Crystal record: BaZnGa (Imm2)

This crystal was derived from SrZnGa (Imm2) by replacing Sr by Ba.

Method
r2SCAN: meta-GGA DFT, gave the structure
HSE06: hybrid DFT, relaxed for itself

Computing times, on virtual CPUs of a shared AMD EPYC server
Method | k-points | One run
r2SCAN | 9×9×9 | 3.1 min on 1 CPU
r2SCAN+D3(BJ)+SOC | 9×9×9 | 2.5 min on 2 CPUs
HSE06 | 7×7×7 | 84 s on 6 CPUs
HSE03+SOC | 7×7×7 | 3.5 min on 16 CPUs
One run is the wall time to compute the 6-atom cell from scratch, at fixed geometry with those k-points, plus any analysis of its bands, orbitals and charges, which differs between methods.

The plasma energy is the unscreened one, from the bands' slopes on the Fermi surface, which was sampled on a fine grid of its own, and not on the k-mesh. It is not the plasmon's energy, which is shifted by transitions between bands. Among metals that have been measured, Drude fits to optical data mostly come within 10% of such values for simple and noble metals. They are up to about 40% lower for transition metals and their compounds, and lower still for strongly correlated ones. The mean over directions is a root mean square. The resistivity is only the part that phonons cause in a perfect, ordered crystal, by the Boltzmann equation with harmonic phonons and no thermal expansion. In tests, half of 74 compounds measured 1.1 to 2 times r2SCAN's value, or 1.2 to 2.1 times PBEsol's, in part from their defects. A quarter measured more, carbides often several times as much, and a few about a third less than was computed. With a mean free path under about 3 nm a real metal's resistivity begins to saturate. That is left out, and may be why PBEsol puts titanium's and vanadium's about 25% high. Vanadium's is 60% high in r2SCAN, which makes its coupling too strong. The mean over directions is the inverse of the mean conductivity, and is near a polycrystal's value. HSE06 tends to make a metal's bands too wide and its moments too large, so a GGA is often nearer to measurement.

Structure
Orthorhombic, Imm2 (No. 44), with a = 4.815 Å, b = 8.172 Å, c = 8.021 Å
Zn 4d (0, 0.201, 0.623)
Ga 4d (0, 0.324, 0.290)
Ba 2a (0, 0, 0.007), 2b (1/2, 0, 0.415)

Properties
Property | r2SCAN | HSE06
Formation energy (eV/atom) | −0.373 | −0.351
Volume per atom (Å³) | 26.30 | 26.91
Resistivity from phonons at 300 K (mean over directions), in μΩ cm | 108.4 | n/a
Drude plasma energy (mean over directions), in eV | 2.52 | n/a

It has no band gap in r2SCAN. It has none in HSE06 or HSE03+SOC either.

Experiment
A sample of this composition has been made, with a cell that fits I4/mmm (Jo et al., 2017).

Stability
At 0 K, r2SCAN finds no imaginary vibration in a supercell of 162 atoms.